Relaxed structures: CsK2Br3

In CsK2Br3, a fraction x of the Cs atoms was replaced by Rb. Every composition used one cell of 12 atoms with 2 of these sites, and the atoms and the lattice relaxed.

CsK2Br3 (P-3m1), relaxed in PBEsol (GPAW):
{"group": "P-3m1", "cell": {"a": 4.761, "c": 11.771}, "sites": [["Br", "1b", 0, 0, 0.5], ["Br", "2d", "1/3", "2/3", 0.19], ["Cs", "1a", 0, 0, 0], ["K", "2d", "1/3", "2/3", 0.6552]]}

CsK2Br3 (started in P-3m1), relaxed in LDA (SIESTA):
{"group": "C2/m", "cell": {"a": 8.027, "b": 4.633, "c": 11.316, "beta": 90.0}, "sites": [["Br", "2c", 0, 0, 0.5], ["Br", "4i", 0.1667, 0.5, 0.8083], ["Cs", "2a", 0, 0, 0], ["K", "4i", 0.1666, 0.5, 0.3451]]}

CsRbK4Br6 (C2/m), relaxed in PBEsol (GPAW):
{"group": "C2/m", "cell": {"a": 24.671, "b": 4.727, "c": 8.196, "beta": 109.4}, "sites": [["Br", "4i", 0.0904, 0.5, 0.2488], ["Br", "4i", 0.0935, 0, 0.7682], ["Br", "4i", 0.2488, 0.5, 0.7454], ["Cs", "2d", 0, 0.5, 0.5], ["K", "4i", 0.1696, 0, 0.501], ["K", "4i", 0.1723, 0.5, 0.0073], ["Rb", "2a", 0, 0, 0]]}

CsRbK4Br6 (C2/m), relaxed in LDA (SIESTA):
{"group": "C2/m", "cell": {"a": 23.835, "b": 4.596, "c": 7.959, "beta": 109.49}, "sites": [["Br", "4i", 0.0909, 0.5, 0.9335], ["Br", "4i", 0.0942, 0, 0.4187], ["Br", "4i", 0.2486, 0.5, 0.7526], ["Cs", "2d", 0, 0.5, 0.5], ["K", "4i", 0.1693, 0, 0.838], ["K", "4i", 0.1728, 0.5, 0.3377], ["Rb", "2a", 0, 0, 0]]}

RbK2Br3 (P-3m1), relaxed in r2SCAN (VASP):
{"group": "P-3m1", "cell": {"a": 4.743, "c": 11.65}, "sites": [["Br", "1b", 0, 0, 0.5], ["Br", "2d", "1/3", "2/3", 0.1779], ["K", "2d", "1/3", "2/3", 0.6611], ["Rb", "1a", 0, 0, 0]]}

RbK2Br3 (P-3m1), relaxed in PBEsol (GPAW):
{"group": "P-3m1", "cell": {"a": 4.692, "c": 11.514}, "sites": [["Br", "1b", 0, 0, 0.5], ["Br", "2d", "1/3", "2/3", 0.1775], ["K", "2d", "1/3", "2/3", 0.6613], ["Rb", "1a", 0, 0, 0]]}

RbK2Br3 (started in P-3m1), relaxed in LDA (SIESTA):
{"group": "C2/m", "cell": {"a": 7.892, "b": 4.557, "c": 11.148, "beta": 90.01}, "sites": [["Br", "2c", 0, 0, 0.5], ["Br", "4i", 0.1668, 0.5, 0.1784], ["K", "4i", 0.1666, 0.5, 0.6611], ["Rb", "2a", 0, 0, 0]]}
